Relaxed structures: LaPbO2Cl

In LaPbO2Cl, a fraction x of the O atoms was replaced by S. Every composition used one cell of 10 atoms with 4 of these sites, and the atoms and the lattice relaxed.

LaPbO2Cl (P21/m), relaxed in r2SCAN+rVV10:
{"group": "P2_1/m", "cell": {"a": 6.882, "b": 4.073, "c": 8.329, "beta": 108.32}, "sites": [["Cl", "2e", 0.4408, 0.25, 0.8012], ["La", "2e", 0.1676, 0.75, 0.9076], ["O", "2e", 0.0049, 0.25, 0.3821], ["O", "2e", 0.0107, 0.75, 0.1247], ["Pb", "2e", 0.1871, 0.75, 0.4343]]}

La2Pb2SO3Cl2 (Pm), relaxed in PBEsol:
{"group": "Pm", "cell": {"a": 7.02, "b": 4.04, "c": 8.436, "beta": 104.24}, "sites": [["Cl", "1a", 0.4577, 0, 0.8525], ["Cl", "1b", 0.578, 0.5, 0.1837], ["La", "1a", 0.2395, 0, 0.1189], ["La", "1b", 0.7735, 0.5, 0.9008], ["O", "1a", 0.3346, 0, 0.4045], ["O", "1b", 0.0699, 0.5, 0.1045], ["O", "1b", 0.6045, 0.5, 0.6133], ["Pb", "1a", 0.6898, 0, 0.4937], ["Pb", "1b", 0.2764, 0.5, 0.5379], ["S", "1a", 0.9762, 0, 0.7903]]}

La2Pb2SO3Cl2 (Pm), relaxed in r2SCAN:
{"group": "Pm", "cell": {"a": 7.124, "b": 4.073, "c": 8.619, "beta": 105.36}, "sites": [["Cl", "1a", 0.4546, 0, 0.8509], ["Cl", "1b", 0.5809, 0.5, 0.1842], ["La", "1a", 0.2404, 0, 0.1189], ["La", "1b", 0.7712, 0.5, 0.9026], ["O", "1a", 0.3399, 0, 0.4027], ["O", "1b", 0.0716, 0.5, 0.1065], ["O", "1b", 0.602, 0.5, 0.6117], ["Pb", "1a", 0.6899, 0, 0.4974], ["Pb", "1b", 0.2795, 0.5, 0.5293], ["S", "1a", 0.9697, 0, 0.7957]]}

La2Pb2SO3Cl2 (Pm), relaxed in r2SCAN+rVV10:
{"group": "Pm", "cell": {"a": 7.027, "b": 4.053, "c": 8.485, "beta": 103.97}, "sites": [["Cl", "1a", 0.4557, 0, 0.8507], ["Cl", "1b", 0.5787, 0.5, 0.184], ["La", "1a", 0.2382, 0, 0.1208], ["La", "1b", 0.772, 0.5, 0.9005], ["O", "1a", 0.3395, 0, 0.4058], ["O", "1b", 0.0677, 0.5, 0.1084], ["O", "1b", 0.6031, 0.5, 0.6105], ["Pb", "1a", 0.6923, 0, 0.4933], ["Pb", "1b", 0.2768, 0.5, 0.5354], ["S", "1a", 0.976, 0, 0.7906]]}

LaPbSOCl (Pm), relaxed in PBEsol:
{"group": "Pm", "cell": {"a": 6.98, "b": 4.107, "c": 8.995, "beta": 102.36}, "sites": [["Cl", "1a", 0.4856, 0, 0.8629], ["Cl", "1b", 0.5774, 0.5, 0.1728], ["La", "1a", 0.2429, 0, 0.0876], ["La", "1b", 0.7882, 0.5, 0.8883], ["O", "1b", 0.0839, 0.5, 0.0609], ["O", "1b", 0.6149, 0.5, 0.6274], ["Pb", "1a", 0.6821, 0, 0.5063], ["Pb", "1b", 0.2736, 0.5, 0.6075], ["S", "1a", 0.2639, 0, 0.4086], ["S", "1a", 0.9874, 0, 0.7776]]}

LaPbSOCl (Pm), relaxed in r2SCAN:
{"group": "Pm", "cell": {"a": 7.07, "b": 4.143, "c": 9.201, "beta": 103.1}, "sites": [["Cl", "1a", 0.482, 0, 0.8623], ["Cl", "1b", 0.5806, 0.5, 0.1722], ["La", "1a", 0.2431, 0, 0.0873], ["La", "1b", 0.7869, 0.5, 0.8901], ["O", "1b", 0.0838, 0.5, 0.0613], ["O", "1b", 0.6112, 0.5, 0.6273], ["Pb", "1a", 0.6848, 0, 0.5119], ["Pb", "1b", 0.2765, 0.5, 0.5997], ["S", "1a", 0.2692, 0, 0.4062], ["S", "1a", 0.9819, 0, 0.7816]]}

LaPbSOCl (Pm), relaxed in r2SCAN+rVV10:
{"group": "Pm", "cell": {"a": 6.988, "b": 4.128, "c": 9.085, "beta": 102.47}, "sites": [["Cl", "1a", 0.483, 0, 0.8618], ["Cl", "1b", 0.5844, 0.5, 0.1743], ["La", "1a", 0.2435, 0, 0.0892], ["La", "1b", 0.7871, 0.5, 0.8892], ["O", "1b", 0.084, 0.5, 0.0621], ["O", "1b", 0.6119, 0.5, 0.6255], ["Pb", "1a", 0.6849, 0, 0.508], ["Pb", "1b", 0.2729, 0.5, 0.6039], ["S", "1a", 0.2629, 0, 0.4076], ["S", "1a", 0.9854, 0, 0.7785]]}

La2Pb2S3OCl2 (Pm), relaxed in r2SCAN:
{"group": "Pm", "cell": {"a": 6.965, "b": 4.145, "c": 10.906, "beta": 103.72}, "sites": [["Cl", "1a", 0.4211, 0, 0.8928], ["Cl", "1b", 0.5125, 0.5, 0.1643], ["La", "1a", 0.7933, 0, 0.0866], ["La", "1b", 0.1497, 0.5, 0.935], ["O", "1b", 0.9504, 0.5, 0.0729], ["Pb", "1a", 0.8635, 0, 0.5856], ["Pb", "1b", 0.2719, 0.5, 0.4316], ["S", "1a", 0.0334, 0, 0.3483], ["S", "1a", 0.8849, 0, 0.8414], ["S", "1b", 0.1193, 0.5, 0.6416]]}

LaPbS2Cl (P21/m), relaxed in PBEsol:
{"group": "P2_1/m", "cell": {"a": 7.242, "b": 4.294, "c": 11.112, "beta": 106.77}, "sites": [["Cl", "2e", 0.4462, 0.25, 0.8726], ["La", "2e", 0.1979, 0.75, 0.9161], ["Pb", "2e", 0.1557, 0.75, 0.395], ["S", "2e", 0.0618, 0.75, 0.1308], ["S", "2e", 0.0831, 0.75, 0.6433]]}

LaPbS2Cl (P21/m), relaxed in r2SCAN:
{"group": "P2_1/m", "cell": {"a": 7.343, "b": 4.338, "c": 11.227, "beta": 106.46}, "sites": [["Cl", "2e", 0.4472, 0.25, 0.8727], ["La", "2e", 0.1965, 0.75, 0.9147], ["Pb", "2e", 0.1567, 0.75, 0.3949], ["S", "2e", 0.0613, 0.75, 0.1311], ["S", "2e", 0.0785, 0.75, 0.6422]]}

LaPbS2Cl (P21/m), relaxed in r2SCAN+rVV10:
{"group": "P2_1/m", "cell": {"a": 7.269, "b": 4.295, "c": 11.15, "beta": 108.47}, "sites": [["Cl", "2e", 0.4411, 0.25, 0.8686], ["La", "2e", 0.1931, 0.75, 0.9154], ["Pb", "2e", 0.1733, 0.75, 0.4049], ["S", "2e", 0.0682, 0.75, 0.6396], ["S", "2e", 0.0725, 0.75, 0.1358]]}
